Relaxed structures: KLiMgTe2

In KLiMgTe2, every K atom was replaced by Na or Cs. Each began in the structure of KLiMgTe2, and the atoms and the lattice relaxed within its symmetry.

KLiMgTe2 (I-4m2), relaxed in r2SCAN (VASP):
{"group": "I-4m2", "cell": {"a": 4.541, "c": 15.059}, "sites": [["K", "2a", 0, 0, 0], ["Li", "2c", 0, 0.5, 0.25], ["Mg", "2d", 0, 0.5, 0.75], ["Te", "4e", 0, 0, 0.3591]]}

KLiMgTe2 (I-4m2), relaxed in PBEsol (Quantum ESPRESSO):
{"group": "I-4m2", "cell": {"a": 4.493, "c": 14.806}, "sites": [["K", "2a", 0, 0, 0], ["Li", "2c", 0, 0.5, 0.25], ["Mg", "2d", 0, 0.5, 0.75], ["Te", "4e", 0, 0, 0.3622]]}

KLiMgTe2 (I-4m2), relaxed in SCAN+rVV10 (VASP):
{"group": "I-4m2", "cell": {"a": 4.51, "c": 14.935}, "sites": [["K", "2a", 0, 0, 0], ["Li", "2c", 0, 0.5, 0.25], ["Mg", "2d", 0, 0.5, 0.75], ["Te", "4e", 0, 0, 0.3606]]}

KLiMgTe2 (I-4m2), relaxed in rSCAN (GPAW):
{"group": "I-4m2", "cell": {"a": 4.55, "c": 15.078}, "sites": [["K", "2a", 0, 0, 0], ["Li", "2c", 0, 0.5, 0.25], ["Mg", "2d", 0, 0.5, 0.75], ["Te", "4e", 0, 0, 0.3592]]}

NaLiMgTe2 (I-4m2), unstable to distortion according to a learned potential, relaxed in PBEsol (Quantum ESPRESSO):
{"group": "I-4m2", "cell": {"a": 4.405, "c": 14.504}, "sites": [["Li", "2c", 0, 0.5, 0.25], ["Mg", "2d", 0, 0.5, 0.75], ["Na", "2a", 0, 0, 0], ["Te", "4e", 0, 0, 0.3675]]}

NaLiMgTe2 (I-4m2), unstable to distortion according to a learned potential, relaxed in SCAN+rVV10 (VASP):
{"group": "I-4m2", "cell": {"a": 4.421, "c": 14.633}, "sites": [["Li", "2c", 0, 0.5, 0.25], ["Mg", "2d", 0, 0.5, 0.75], ["Na", "2a", 0, 0, 0], ["Te", "4e", 0, 0, 0.3657]]}

CsLiMgTe2 (I-4m2), relaxed in PBEsol (Quantum ESPRESSO):
{"group": "I-4m2", "cell": {"a": 4.593, "c": 15.387}, "sites": [["Cs", "2a", 0, 0, 0], ["Li", "2c", 0, 0.5, 0.25], ["Mg", "2d", 0, 0.5, 0.75], ["Te", "4e", 0, 0, 0.3548]]}

CsLiMgTe2 (I-4m2), relaxed in WC (GPAW):
{"group": "I-4m2", "cell": {"a": 4.606, "c": 15.394}, "sites": [["Cs", "2a", 0, 0, 0], ["Li", "2c", 0, 0.5, 0.25], ["Mg", "2d", 0, 0.5, 0.75], ["Te", "4e", 0, 0, 0.3548]]}

CsLiMgTe2 (I-4m2), relaxed in SCAN+rVV10 (VASP):
{"group": "I-4m2", "cell": {"a": 4.623, "c": 15.563}, "sites": [["Cs", "2a", 0, 0, 0], ["Li", "2c", 0, 0.5, 0.25], ["Mg", "2d", 0, 0.5, 0.75], ["Te", "4e", 0, 0, 0.3526]]}

CsLiMgTe2 (I-4m2), relaxed in rSCAN (GPAW):
{"group": "I-4m2", "cell": {"a": 4.658, "c": 15.765}, "sites": [["Cs", "2a", 0, 0, 0], ["Li", "2c", 0, 0.5, 0.25], ["Mg", "2d", 0, 0.5, 0.75], ["Te", "4e", 0, 0, 0.3512]]}
